Relaxed structures: V3Pd

The amount of As in V3Pd was varied, by putting it in place of one Pd atom in cells of 32 and 16 atoms. In each cell the atoms and the lattice relaxed.

As substituting for Pd in V3Pd (Pm-3n), 12.5% As, relaxed in r2SCAN:
{"group": "Im-3", "cell": {"a": 9.544}, "sites": [["As", "2a", 0, 0, 0], ["Pd", "6b", 0, 0, 0.5], ["Pd", "8c", 0.25, 0.25, 0.25], ["V", "24g", 0, 0.2423, 0.1284], ["V", "24g", 0, 0.2518, 0.3786]]}

As substituting for Pd in V3Pd (Pm-3n), 12.5% As, relaxed in PBEsol:
{"group": "Im-3", "cell": {"a": 9.481}, "sites": [["As", "2a", 0, 0, 0], ["Pd", "6b", 0, 0, 0.5], ["Pd", "8c", 0.25, 0.25, 0.25], ["V", "24g", 0, 0.2427, 0.1283], ["V", "24g", 0, 0.2519, 0.3779]]}

As substituting for Pd in V3Pd (Pm-3n), 12.5% As, relaxed in r2SCAN+SOC:
{"group": "Im-3", "cell": {"a": 9.543}, "sites": [["As", "2a", 0, 0, 0], ["Pd", "6b", 0, 0, 0.5], ["Pd", "8c", 0.25, 0.25, 0.25], ["V", "24g", 0, 0.2422, 0.1285], ["V", "24g", 0, 0.252, 0.3787]]}

As substituting for Pd in V3Pd (Pm-3n), 12.5% As, relaxed in HSE06:
{"group": "Im-3", "cell": {"a": 9.501}, "sites": [["As", "2a", 0, 0, 0], ["Pd", "6b", 0, 0, 0.5], ["Pd", "8c", 0.25, 0.25, 0.25], ["V", "24g", 0, 0.2394, 0.1288], ["V", "24g", 0, 0.2513, 0.3806]]}

As substituting for Pd in V3Pd (Pm-3n), 12.5% As, relaxed in HSE12:
{"group": "Im-3", "cell": {"a": 9.485}, "sites": [["As", "2a", 0, 0, 0], ["Pd", "6b", 0, 0, 0.5], ["Pd", "8c", 0.25, 0.25, 0.25], ["V", "24g", 0, 0.2385, 0.1287], ["V", "24g", 0, 0.2513, 0.381]]}

As substituting for Pd in V3Pd (Pm-3n), 25% As, relaxed in r2SCAN:
{"group": "Fm-3", "cell": {"a": 9.524}, "sites": [["As", "4a", 0, 0, 0], ["Pd", "4b", 0, 0, 0.5], ["Pd", "8c", 0.25, 0.25, 0.25], ["V", "48h", 0, 0.1258, 0.2412]]}

As substituting for Pd in V3Pd (Pm-3n), 25% As, relaxed in PBEsol:
{"group": "Fm-3", "cell": {"a": 9.464}, "sites": [["As", "4a", 0, 0, 0], ["Pd", "4b", 0, 0, 0.5], ["Pd", "8c", 0.25, 0.25, 0.25], ["V", "48h", 0, 0.126, 0.2415]]}

As substituting for Pd in V3Pd (Pm-3n), 25% As, relaxed in r2SCAN+SOC:
{"group": "Fm-3", "cell": {"a": 9.523}, "sites": [["As", "4a", 0, 0, 0], ["Pd", "4b", 0, 0, 0.5], ["Pd", "8c", 0.25, 0.25, 0.25], ["V", "48h", 0, 0.1258, 0.2411]]}

As substituting for Pd in V3Pd (Pm-3n), 25% As, relaxed in HSE06:
{"group": "Fm-3", "cell": {"a": 9.475}, "sites": [["As", "4a", 0, 0, 0], ["Pd", "4b", 0, 0, 0.5], ["Pd", "8c", 0.25, 0.25, 0.25], ["V", "48h", 0, 0.1255, 0.2393]]}

As substituting for Pd in V3Pd (Pm-3n), 25% As, relaxed in HSE12:
{"group": "Fm-3", "cell": {"a": 9.455}, "sites": [["As", "4a", 0, 0, 0], ["Pd", "4b", 0, 0, 0.5], ["Pd", "8c", 0.25, 0.25, 0.25], ["V", "48h", 0, 0.1253, 0.2388]]}
